Relaxed structures: CdHgSeTe

The amount of P in CdHgSeTe was varied, by putting it in place of one Te atom in cells of 32 and 16 atoms. In each cell the atoms and the lattice relaxed.

CdHgSeTe (Pmc21), relaxed in PBEsol (our DFT code):
{"group": "Pmc2_1", "cell": {"a": 4.458, "b": 7.701, "c": 7.303}, "sites": [["Cd", "2b", 0.5, 0.1815, 0.5131], ["Hg", "2a", 0, 0.3402, 0.9868], ["Se", "2a", 0, 0.3371, 0.6221], ["Te", "2b", 0.5, 0.1671, 0.128]]}

CdHgSeTe (Pmc21), relaxed in OFR2 (VASP):
{"group": "Pmc2_1", "cell": {"a": 4.47, "b": 7.701, "c": 7.316}, "sites": [["Cd", "2b", 0.5, 0.1815, 0.5138], ["Hg", "2a", 0, 0.3384, 0.9861], ["Se", "2a", 0, 0.3371, 0.6212], ["Te", "2b", 0.5, 0.167, 0.1289]]}

CdHgSeTe (Pmc21), relaxed in LDA (CP2K):
{"group": "Pmc2_1", "cell": {"a": 4.427, "b": 7.641, "c": 7.263}, "sites": [["Cd", "2b", 0.5, 0.1806, 0.5129], ["Hg", "2a", 0, 0.3424, 0.9861], ["Se", "2a", 0, 0.3364, 0.6228], ["Te", "2b", 0.5, 0.1681, 0.1282]]}

P substituting for Te in CdHgSeTe (Pmc21), 12.5% P, relaxed in r2SCAN (our DFT code):
32
Lattice="0 7.7293 7.3386 0 -7.7395 7.3494 8.8682 -0.0051 7.344" pbc="T T T"
Cd 2.217 1.442 3.513
Hg 0.03 -2.664 3.584
Se 0.018 2.626 4.517
Te 2.217 -1.221 4.605
Hg 0.01 2.668 7.174
Hg 4.424 2.668 7.174
Hg 0.297 -5.341 7.384
Cd 2.217 -1.423 7.442
Cd 6.628 -1.412 7.471
Se 0.014 -2.698 8.213
Se 4.42 -2.698 8.213
Se 0.022 5.14 8.243
P 2.217 -6.526 8.344
Te 2.217 1.291 8.276
Te 6.654 1.312 8.263
Hg 0.011 -2.593 10.868
Hg 4.424 -2.593 10.868
Hg 4.404 5.065 10.923
Cd 2.217 1.421 11.107
Cd 6.626 1.417 11.098
Se 4.417 -5.114 11.866
Te 2.217 -1.271 12.007
Te 6.659 -1.287 11.968
Se 0.008 2.612 11.996
Se 4.426 2.612 11.996
Te 6.643 6.448 11.963
Hg 4.138 2.388 14.722
Cd 6.674 -1.417 14.815
Cd 2.217 -1.196 14.881
Se 4.412 -2.6 15.592
Te 6.649 1.307 15.607
Cd 6.677 1.412 18.442

P substituting for Te in CdHgSeTe (Pmc21), 12.5% P, relaxed in PBEsol (our DFT code):
32
Lattice="0 7.6594 7.2705 0 -7.668 7.2796 8.7838 -0.0043 7.2751" pbc="T T T"
Hg 0.03 -2.642 3.549
Cd 2.196 1.419 3.472
Se 0.019 2.595 4.478
Te 2.196 -1.207 4.562
Hg 0.01 2.646 7.115
Hg 4.382 2.646 7.115
Hg 0.278 -5.27 7.315
Cd 2.196 -1.407 7.369
Cd 6.568 -1.394 7.396
Se 0.012 -2.67 8.14
Se 4.38 -2.67 8.14
Te 2.196 1.276 8.198
Te 6.593 1.3 8.185
Se 0.026 5.095 8.164
P 2.196 -6.455 8.256
Hg 0.009 -2.583 10.777
Hg 4.383 -2.583 10.777
Hg 4.362 5.017 10.82
Cd 2.196 1.402 10.999
Cd 6.561 1.4 10.99
Se 4.373 -5.074 11.757
Te 2.196 -1.26 11.892
Te 6.597 -1.274 11.855
Se 0.009 2.588 11.886
Se 4.383 2.588 11.886
Te 6.578 6.39 11.85
Hg 4.114 2.39 14.585
Cd 6.608 -1.399 14.671
Cd 2.196 -1.173 14.733
Se 4.366 -2.573 15.444
Te 6.583 1.296 15.46
Cd 6.615 1.396 18.265

P substituting for Te in CdHgSeTe (Pmc21), 12.5% P, relaxed in OFR2 (VASP):
32
Lattice="0 7.6695 7.2862 0 -7.6812 7.2985 8.7967 -0.0059 7.2924" pbc="T T T"
Cd 2.199 1.428 3.5
Hg 0.031 -2.632 3.556
Se 0.016 2.608 4.484
Te 2.199 -1.203 4.583
Hg 0.01 2.636 7.125
Hg 4.388 2.636 7.125
Hg 0.292 -5.3 7.323
Cd 2.199 -1.411 7.393
Cd 6.576 -1.396 7.418
Se 0.011 -2.684 8.15
Se 4.388 -2.684 8.15
Te 2.199 1.274 8.226
Te 6.604 1.299 8.208
Se 0.023 5.096 8.181
P 2.199 -6.488 8.295
Hg 0.009 -2.57 10.789
Hg 4.39 -2.57 10.789
Hg 4.367 5.037 10.842
Cd 2.199 1.407 11.032
Cd 6.571 1.4 11.017
Se 4.383 -5.073 11.782
Te 2.199 -1.26 11.925
Te 6.606 -1.273 11.89
Se 0.006 2.596 11.912
Se 4.392 2.596 11.912
Te 6.589 6.402 11.883
Hg 4.107 2.369 14.609
Cd 6.619 -1.402 14.71
Cd 2.199 -1.199 14.767
Se 4.376 -2.586 15.479
Te 6.591 1.294 15.501
Cd 6.624 1.394 18.309

P substituting for Te in CdHgSeTe (Pmc21), 12.5% P, relaxed in HSE06 (our DFT code):
32
Lattice="0 7.7256 7.3191 0 -7.7361 7.3302 8.9073 -0.0052 7.3246" pbc="T T T"
Cd 2.227 1.428 3.496
Hg 0.025 -2.671 3.584
Se 0.018 2.61 4.515
Te 2.227 -1.241 4.576
Hg 0.006 2.673 7.178
Hg 4.448 2.673 7.178
Hg 0.278 -5.306 7.381
Cd 2.227 -1.423 7.416
Cd 6.659 -1.417 7.441
Se 0.015 -2.68 8.208
Se 4.439 -2.68 8.208
Te 2.227 1.299 8.236
Te 6.685 1.315 8.228
Se 0.023 5.144 8.222
P 2.227 -6.496 8.296
Hg 0.008 -2.615 10.871
Hg 4.446 -2.615 10.871
Hg 4.428 5.055 10.903
Cd 2.227 1.416 11.068
Cd 6.653 1.417 11.064
Se 4.436 -5.126 11.845
Te 6.69 -1.295 11.92
Te 6.671 6.436 11.915
Te 2.227 -1.28 11.956
Se 0.011 2.603 11.958
Se 4.442 2.603 11.958
Hg 4.176 2.419 14.7
Cd 6.702 -1.422 14.766
Cd 2.227 -1.186 14.831
Se 4.431 -2.592 15.552
Te 6.676 1.31 15.553
Cd 6.708 1.412 18.389

P substituting for Te in CdHgSeTe (Pmc21), 12.5% P, relaxed in LDA (CP2K):
32
Lattice="0 7.5998 7.231 0 -7.6081 7.2399 8.7187 -0.0042 7.2355" pbc="T T T"
Hg 0.029 -2.635 3.525
Cd 2.18 1.403 3.457
Te 2.18 -1.202 4.537
Se 0.018 2.568 4.459
Hg 0.007 2.64 7.076
Hg 4.352 2.64 7.076
Hg 0.278 -5.207 7.27
Cd 2.18 -1.39 7.325
Cd 6.519 -1.379 7.353
Se 0.013 -2.649 8.098
Se 4.347 -2.649 8.098
Te 6.549 1.297 8.141
Se 0.027 5.06 8.124
P 2.18 -6.399 8.212
Te 2.18 1.272 8.154
Hg 0.01 -2.581 10.717
Hg 4.35 -2.581 10.717
Hg 4.33 4.964 10.756
Cd 2.18 1.387 10.937
Cd 6.509 1.385 10.929
Se 4.341 -5.04 11.699
Te 2.18 -1.255 11.829
Te 6.548 -1.27 11.791
Se 0.011 2.565 11.829
Se 4.349 2.565 11.829
Te 6.53 6.334 11.786
Hg 4.081 2.393 14.502
Cd 6.559 -1.383 14.588
Cd 2.18 -1.162 14.643
Se 4.332 -2.548 15.364
Te 6.529 1.293 15.377
Cd 6.569 1.381 18.164

P substituting for Te in CdHgSeTe (Pmc21), 25% P, relaxed in r2SCAN (our DFT code):
16
Lattice="-4.4049 0.0158 -7.28 4.4049 0.0158 -7.28 4.4049 -7.6707 0.0167" pbc="T T T"
Hg 0.015 -2.582 -11.039
Cd 2.202 -6.211 -10.884
Se 4.417 -5.047 -9.984
Te 2.202 -1.189 -9.972
Hg 0.317 -5.231 -7.287
Hg 4.088 -5.231 -7.287
Cd 2.202 -1.359 -7.113
Cd -2.202 -1.189 -7.095
Te 6.607 -6.296 -6.412
Se -0.021 -2.622 -6.416
Se 4.426 -2.622 -6.416
P 2.202 -6.441 -6.275
Hg -0.015 -2.598 -3.76
Cd 2.202 -6.214 -3.742
Se 4.392 -5.062 -2.704
Te 2.202 -1.233 -2.678

P substituting for Te in CdHgSeTe (Pmc21), 25% P, relaxed in PBEsol (our DFT code):
16
Lattice="-4.3717 0.009 -7.204 4.3717 0.009 -7.204 4.3717 -7.5938 0.0095" pbc="T T T"
Hg 0.016 -2.574 -10.918
Cd 2.186 -6.167 -10.778
Se 4.385 -5.017 -9.884
Te 2.186 -1.188 -9.869
Hg 0.296 -5.167 -7.209
Hg 4.075 -5.167 -7.209
Cd 2.186 -1.351 -7.042
Cd -2.186 -1.171 -7.028
Te 6.558 -6.24 -6.355
Se -0.025 -2.598 -6.352
Se 4.397 -2.598 -6.352
P 2.186 -6.372 -6.225
Cd 2.186 -6.163 -3.716
Hg -0.016 -2.583 -3.714
Se 4.359 -5.026 -2.68
Te 2.186 -1.231 -2.654

P substituting for Te in CdHgSeTe (Pmc21), 25% P, relaxed in OFR2 (VASP):
16
Lattice="-4.3736 0.0173 -7.2302 4.3736 0.0173 -7.2302 4.3736 -7.616 0.0182" pbc="T T T"
Hg 0.017 -2.548 -10.966
Cd 2.187 -6.163 -10.819
Se 4.383 -5.002 -9.914
Te 2.187 -1.172 -9.891
Hg 0.318 -5.198 -7.241
Hg 4.056 -5.198 -7.241
Cd 2.187 -1.343 -7.058
Cd -2.187 -1.194 -7.058
Te 6.56 -6.246 -6.373
Se -0.021 -2.61 -6.379
Se 4.395 -2.61 -6.379
P 2.187 -6.413 -6.214
Cd 2.187 -6.171 -3.695
Hg -0.017 -2.565 -3.736
Se 4.364 -5.019 -2.684
Te 2.187 -1.215 -2.661

P substituting for Te in CdHgSeTe (Pmc21), 25% P, relaxed in HSE06 (our DFT code):
16
Lattice="-4.4095 0.0106 -7.2749 4.4095 0.0106 -7.2749 4.4095 -7.6828 0.0111" pbc="T T T"
Hg 0.015 -2.617 -11.011
Cd 2.205 -6.245 -10.876
Se 4.422 -5.077 -9.982
Te 2.205 -1.211 -9.982
Hg 0.289 -5.206 -7.273
Hg 4.121 -5.206 -7.273
Cd 2.205 -1.37 -7.126
Cd -2.205 -1.181 -7.101
Te 6.614 -6.319 -6.413
Se -0.022 -2.616 -6.398
Se 4.432 -2.616 -6.398
P 2.205 -6.43 -6.306
Cd 2.205 -6.241 -3.764
Hg -0.015 -2.627 -3.736
Se 4.397 -5.088 -2.707
Te 2.205 -1.255 -2.688

P substituting for Te in CdHgSeTe (Pmc21), 25% P, relaxed in LDA (CP2K):
16
Lattice="-4.3402 0.0064 -7.1622 4.3402 0.0064 -7.1622 4.3402 -7.5361 0.0068" pbc="T T T"
Hg 0.016 -2.575 -10.858
Cd 2.17 -6.128 -10.72
Se 4.352 -4.989 -9.821
Te 2.17 -1.188 -9.814
Hg 0.294 -5.112 -7.169
Hg 4.046 -5.112 -7.169
Cd 2.17 -1.336 -7.006
Cd -2.17 -1.164 -6.996
Te 6.51 -6.185 -6.322
Se -0.025 -2.577 -6.314
Se 4.365 -2.577 -6.314
P 2.17 -6.322 -6.189
Cd 2.17 -6.122 -3.691
Hg -0.016 -2.582 -3.696
Se 4.328 -4.996 -2.659
Te 2.17 -1.229 -2.64
